Relaxed structures: GeSb2Te4

A uniaxial stress strained GeSb2Te4 along [1-100]. Positive strain is tensile. The atoms and the rest of the lattice relaxed, so that the only stress is the imposed one.

GeSb2Te4 (R3m), -3% uniaxial strain along [1-100], relaxed in rev-vdW-DF2 (VASP):
{"group": "Cm", "cell": {"a": 7.186, "b": 4.322, "c": 14.167, "beta": 100.96}, "sites": [["Ge", "2a", 0.0701, 0.5, 0.711], ["Sb", "2a", 0.4279, 0, 0.2827], ["Sb", "2a", 0.4984, 0.5, 0.9919], ["Te", "2a", 0.1369, 0, 0.4079], ["Te", "2a", 0.2115, 0.5, 0.1346], ["Te", "2a", 0.2877, 0, 0.8643], ["Te", "2a", 0.3675, 0.5, 0.6076]]}

GeSb2Te4 (R3m), -1.5% uniaxial strain along [1-100], relaxed in rev-vdW-DF2 (VASP):
{"group": "Cm", "cell": {"a": 7.297, "b": 4.3, "c": 14.065, "beta": 100.57}, "sites": [["Ge", "2a", 0.0702, 0.5, 0.7107], ["Sb", "2a", 0.4279, 0, 0.2832], ["Sb", "2a", 0.4979, 0.5, 0.9918], ["Te", "2a", 0.1366, 0, 0.4085], ["Te", "2a", 0.2115, 0.5, 0.1346], ["Te", "2a", 0.2878, 0, 0.8641], ["Te", "2a", 0.3681, 0.5, 0.6071]]}

GeSb2Te4 (R3m), +1.5% uniaxial strain along [1-100], relaxed in rev-vdW-DF2 (VASP):
{"group": "Cm", "cell": {"a": 7.519, "b": 4.268, "c": 13.871, "beta": 99.91}, "sites": [["Ge", "2a", 0.0698, 0.5, 0.7099], ["Sb", "2a", 0.4278, 0, 0.2839], ["Sb", "2a", 0.4967, 0.5, 0.9919], ["Te", "2a", 0.1359, 0, 0.4091], ["Te", "2a", 0.2117, 0.5, 0.1347], ["Te", "2a", 0.2885, 0, 0.8641], ["Te", "2a", 0.3696, 0.5, 0.6063]]}

GeSb2Te4 (R3m), +3% uniaxial strain along [1-100], relaxed in rev-vdW-DF2 (VASP):
{"group": "Cm", "cell": {"a": 7.63, "b": 4.252, "c": 13.773, "beta": 99.63}, "sites": [["Ge", "2a", 0.0696, 0.5, 0.7095], ["Sb", "2a", 0.4276, 0, 0.2842], ["Sb", "2a", 0.4958, 0.5, 0.992], ["Te", "2a", 0.1355, 0, 0.4094], ["Te", "2a", 0.2118, 0.5, 0.1348], ["Te", "2a", 0.289, 0, 0.8642], ["Te", "2a", 0.3706, 0.5, 0.6059]]}

GeSb2Te4 (R3m), +3% uniaxial strain along [1-100], other dimensions held, relaxed in rev-vdW-DF2 (VASP):
{"group": "Cm", "cell": {"a": 7.63, "b": 4.277, "c": 13.993, "beta": 100.47}, "sites": [["Ge", "2a", 0.0681, 0.5, 0.7101], ["Sb", "2a", 0.4316, 0, 0.2823], ["Sb", "2a", 0.4958, 0.5, 0.9926], ["Te", "2a", 0.1409, 0, 0.4061], ["Te", "2a", 0.2123, 0.5, 0.1344], ["Te", "2a", 0.285, 0, 0.8666], ["Te", "2a", 0.3663, 0.5, 0.6079]]}
